Computed properties of Co3Al2 (P4/mmm)

Co3Al2 was derived from Co3Ga2 (P4/mmm) by replacing Ga by Al.

We optimised the atoms and lattice with plane-wave r2SCAN in VASP, keeping the symmetry. For comparison we relaxed it with PBEsol (VASP) and the machine-learned potential MACE-MPA-0.

Computing times, on virtual CPUs of a shared Intel Xeon server
Method | k-points | One run
r2SCAN (VASP) | 11×11×2 | not given
PBEsol (VASP) | 11×11×2 | not given
MACE-MPA-0 | n/a | under 1 s on 1 CPU
PBEsol+DMFT (w2dynamics) | 12×12×2 | 9.4 min on 16 CPUs
One run is the wall time to compute the 10-atom cell from scratch, at fixed geometry with those k-points, plus any analysis of its bands, orbitals and charges, which differs between methods. DMFT's k-points and times are for primitive cells, which can have fewer atoms, and one run covers its bands and all the iterations of its loop.

In a related crystal, the spin moment per atom and density of states at E_F still moved on a denser k-mesh. r2SCAN tends to overstate a metal's moments. The density of states is a broadened average over interpolated bands, and can be 20% or more from the value at the Fermi level itself. Bulk Co3Al2 was computed with parallel spins. At its relaxed geometry under PBEsol, one antiparallel start ends about 195 meV per magnetic atom higher, and no other order was tried. That test may not hold for r2SCAN, which finds much larger moments.

The crystal is tetragonal (P4/mmm). Its primitive cell in POSCAR format:
Co3Al2
1.0
2.8181 0 0
0 2.8181 0
0 0 14.2553
Co Al
6 4
Direct
0 0 0
0.5 0.5 0.5
0 0 0.1991
0 0 0.8009
0 0 0.4045
0 0 0.5955
0.5 0.5 0.099
0.5 0.5 0.901
0.5 0.5 0.2992
0.5 0.5 0.7008

At 0 K, MACE-MPA-0 finds no imaginary vibration in a supercell of 40 atoms.

Formation energy (eV/atom): r2SCAN gives −0.441, PBEsol gives −0.456, MACE-MPA-0 gives −0.438
Spin moment per atom (μB): r2SCAN gives 0.52, PBEsol gives 0.40
Volume per atom (Å³): r2SCAN gives 11.32, PBEsol gives 11.12, MACE-MPA-0 gives 11.49
Bulk modulus (GPa): MACE-MPA-0 gives 190
Density of states at E_F (states/eV per atom): r2SCAN gives 0.50, PBEsol gives 0.68

It has no band gap in r2SCAN, and the states at the Fermi level are mainly Co d. Dynamical mean-field theory (PBEsol+DMFT in w2dynamics; U = 7.3 eV and J = 0.88 eV on Co d) describes the paramagnet at 600 K. Such results depend on U and J. The paramagnet is a metal whose quasiparticles are damped, so its mass enhancement is rough. It has a mass enhancement of 2.8 and unscreened d moments of up to 1.5 μB.